Relaxed structures: RuCoSi4

Hydrostatic pressure was applied to RuCoSi4. The atoms and the lattice relaxed at each pressure.

RuCoSi4 (R-3m), at 2 GPa, relaxed in PBEsol (VASP):
{"group": "R-3m", "cell": {"a": 3.728, "c": 20.146}, "sites": [["Co", "3a", 0, 0, 0], ["Ru", "3b", 0, 0, 0.5], ["Si", "6c", 0, 0, 0.1113], ["Si", "6c", 0, 0, 0.3745]]}

RuCoSi4 (R-3m), at 4 GPa, relaxed in PBEsol (VASP):
{"group": "R-3m", "cell": {"a": 3.715, "c": 20.082}, "sites": [["Co", "3a", 0, 0, 0], ["Ru", "3b", 0, 0, 0.5], ["Si", "6c", 0, 0, 0.1113], ["Si", "6c", 0, 0, 0.3745]]}

RuCoSi4 (R-3m), at 8 GPa, relaxed in PBEsol (VASP):
{"group": "R-3m", "cell": {"a": 3.691, "c": 19.97}, "sites": [["Co", "3a", 0, 0, 0], ["Ru", "3b", 0, 0, 0.5], ["Si", "6c", 0, 0, 0.1113], ["Si", "6c", 0, 0, 0.3745]]}
